Relaxed structures: In6AlAs7

One point defect at a time was put into In6AlAs7: As vacancy (site 2 of 7); As vacancy (site 5 of 7). The perfect cell has 28 atoms. Its lattice was held, and the atoms relaxed.

A neutral As vacancy (site 2 of 7) in In6AlAs7 (P1), 28-atom cell, relaxed in r2SCAN:
27
Lattice="-0.0002 8.557 0.0026 9.305 -2.1394 0.003 3.914 4.2754 -9.6964" pbc="T T T"
As 13.007 6.385 -9.679
Al 11.737 4.198 -9.357
Al 11.746 8.581 -9.336
As 7.33 10.724 -8.351
In 5.948 4.478 -8.149
In 5.614 8.822 -7.92
As 10.787 4.28 -7.085
In 9.181 6.435 -7.013
As 10.851 8.54 -7.024
In 9.347 2.113 -6.635
As 4.951 4.29 -5.632
As 4.88 8.532 -5.448
In 3.373 6.367 -5.221
In 3.428 2.172 -5.1
As 8.354 6.403 -4.375
As 8.389 2.136 -4.171
In 6.864 4.272 -3.78
In 6.923 8.547 -3.759
As 2.466 6.408 -2.746
As 2.586 2.122 -2.525
In 10.265 6.441 -2.491
In 1.009 4.239 -2.361
As 5.965 -0.004 -1.269
As 5.957 4.155 -1.251
In 4.52 6.354 -1.058
In 4.394 2.033 -0.403
As 9.164 6.402 -0.044

A neutral As vacancy (site 2 of 7) in In6AlAs7 (P1), 28-atom cell, relaxed in PBEsol:
27
Lattice="0.0002 8.5223 -0.0007 9.2829 -2.1303 0.0012 3.9077 4.2621 -9.6781" pbc="T T T"
As 12.994 6.361 -9.665
Al 11.711 4.193 -9.338
Al 11.731 8.547 -9.315
As 7.323 10.687 -8.342
In 5.939 4.455 -8.136
In 5.648 8.739 -7.919
As 10.751 4.287 -7.068
In 9.121 6.421 -6.999
As 10.817 8.503 -7.011
In 9.331 2.116 -6.627
As 4.939 4.281 -5.631
As 4.88 8.495 -5.448
In 3.36 6.35 -5.211
In 3.428 2.16 -5.106
As 8.328 6.379 -4.362
As 8.369 2.135 -4.168
In 6.838 4.256 -3.77
In 6.905 8.52 -3.75
As 2.465 6.384 -2.739
As 2.592 2.117 -2.529
In 10.248 6.421 -2.497
In 1.007 4.221 -2.363
As 5.941 0.01 -1.266
As 5.937 4.121 -1.246
In 4.521 6.327 -1.058
In 4.355 2.027 -0.391
As 9.152 6.383 -0.053

A neutral As vacancy (site 5 of 7) in In6AlAs7 (P1), 28-atom cell, relaxed in r2SCAN:
27
Lattice="-0.0002 8.557 0.0026 9.305 -2.1394 0.003 3.914 4.2754 -9.6964" pbc="T T T"
As 13.024 6.42 -9.661
As 12.992 10.686 -9.684
Al 11.682 8.557 -9.351
Al 11.725 4.27 -9.332
As 7.238 6.421 -8.355
As 7.285 10.685 -8.312
In 5.756 4.248 -7.969
In 5.743 8.579 -7.923
As 10.866 4.224 -7.002
In 9.463 6.415 -7.014
As 10.917 8.582 -6.975
In 9.299 2.112 -6.598
As 5.012 4.321 -5.418
As 5.075 8.494 -5.374
In 3.563 2.114 -5.064
In 3.446 6.431 -5.103
As 8.374 2.138 -4.146
In 7.173 4.479 -3.733
In 7.23 8.34 -3.683
As 2.307 2.012 -2.739
In 9.657 6.434 -2.661
As 2.294 6.577 -2.732
In 1.021 4.296 -2.385
As 5.995 -0.01 -1.304
As 5.924 4.302 -1.336
In 4.415 2.107 -1.121
In 4.378 6.466 -1.048

A neutral As vacancy (site 5 of 7) in In6AlAs7 (P1), 28-atom cell, relaxed in PBEsol:
27
Lattice="0.0002 8.5223 -0.0007 9.2829 -2.1303 0.0012 3.9077 4.2621 -9.6781" pbc="T T T"
As 13 6.4 -9.655
As 12.966 10.645 -9.673
Al 11.699 4.261 -9.317
Al 11.648 8.523 -9.338
As 7.223 6.401 -8.35
As 7.273 10.643 -8.297
In 5.746 4.236 -7.955
In 5.727 8.548 -7.912
As 10.841 4.204 -6.985
In 9.434 6.392 -6.982
As 10.901 8.549 -6.955
In 9.279 2.101 -6.577
As 5.01 4.31 -5.407
As 5.075 8.457 -5.365
In 3.437 6.408 -5.095
In 3.565 2.106 -5.048
As 8.341 2.132 -4.135
In 7.172 4.494 -3.738
In 7.224 8.284 -3.683
As 2.296 1.997 -2.734
In 9.632 6.408 -2.661
As 2.284 6.559 -2.729
In 1.019 4.281 -2.39
As 5.906 4.291 -1.355
As 5.981 -0.013 -1.314
In 4.409 2.1 -1.125
In 4.363 6.442 -1.046
